Relaxed structures: Mn23C6

In Mn23C6, one Mn atom in 23 (12-fold site) was replaced by Ti, Cu or Re. All runs used one cell of 29 atoms, in which the atoms and the lattice relaxed.

Mn23C6 (Fm-3m), spin-polarized, relaxed in r2SCAN (doubtful):
{"group": "Fm-3m", "cell": {"a": 10.513}, "sites": [["C", "24e", 0, 0, 0.2772], ["Mn", "4a", 0, 0, 0], ["Mn", "8c", 0.25, 0.25, 0.25], ["Mn", "32f", 0.1165, 0.1165, 0.3835], ["Mn", "48h", 0, 0.1701, 0.1701]]}

Ti substituting for Mn (12-fold site) in Mn23C6 (Fm-3m), 1 in 23, spin-polarized, relaxed in r2SCAN (doubtful):
{"group": "Fm-3m", "cell": {"a": 10.543}, "sites": [["C", "24e", 0, 0, 0.2739], ["Mn", "8c", 0.25, 0.25, 0.25], ["Mn", "32f", 0.1172, 0.1172, 0.3828], ["Mn", "48h", 0, 0.1692, 0.1692], ["Ti", "4a", 0, 0, 0]]}

Ti substituting for Mn (12-fold site) in Mn23C6 (Fm-3m), 1 in 23, spin-polarized, relaxed in PBEsol (doubtful):
{"group": "Fm-3m", "cell": {"a": 10.25}, "sites": [["C", "24e", 0, 0, 0.2728], ["Mn", "8c", 0.25, 0.25, 0.25], ["Mn", "32f", 0.119, 0.119, 0.381], ["Mn", "48h", 0, 0.1728, 0.1728], ["Ti", "4a", 0, 0, 0]]}

Cu substituting for Mn (12-fold site) in Mn23C6 (Fm-3m), 1 in 23, spin-polarized, relaxed in r2SCAN (doubtful):
{"group": "Fm-3m", "cell": {"a": 10.436}, "sites": [["C", "24e", 0, 0, 0.2771], ["Cu", "4a", 0, 0, 0], ["Mn", "8c", 0.25, 0.25, 0.25], ["Mn", "32f", 0.1172, 0.1172, 0.3828], ["Mn", "48h", 0, 0.1686, 0.1686]]}

Cu substituting for Mn (12-fold site) in Mn23C6 (Fm-3m), 1 in 23, spin-polarized, relaxed in PBEsol (doubtful):
{"group": "Fm-3m", "cell": {"a": 10.224}, "sites": [["C", "24e", 0, 0, 0.2774], ["Cu", "4a", 0, 0, 0], ["Mn", "8c", 0.25, 0.25, 0.25], ["Mn", "32f", 0.1188, 0.1188, 0.3812], ["Mn", "48h", 0, 0.1705, 0.1705]]}

Re substituting for Mn (12-fold site) in Mn23C6 (Fm-3m), 1 in 23, spin-polarized, relaxed in r2SCAN (doubtful):
{"group": "Fm-3m", "cell": {"a": 10.494}, "sites": [["C", "24e", 0, 0, 0.2791], ["Mn", "8c", 0.25, 0.25, 0.25], ["Mn", "32f", 0.1174, 0.1174, 0.3826], ["Mn", "48h", 0, 0.1692, 0.1692], ["Re", "4a", 0, 0, 0]]}

Re substituting for Mn (12-fold site) in Mn23C6 (Fm-3m), 1 in 23, spin-polarized, relaxed in PBEsol (doubtful):
{"group": "Fm-3m", "cell": {"a": 10.294}, "sites": [["C", "24e", 0, 0, 0.2777], ["Mn", "8c", 0.25, 0.25, 0.25], ["Mn", "32f", 0.1183, 0.1183, 0.3817], ["Mn", "48h", 0, 0.1703, 0.1703], ["Re", "4a", 0, 0, 0]]}
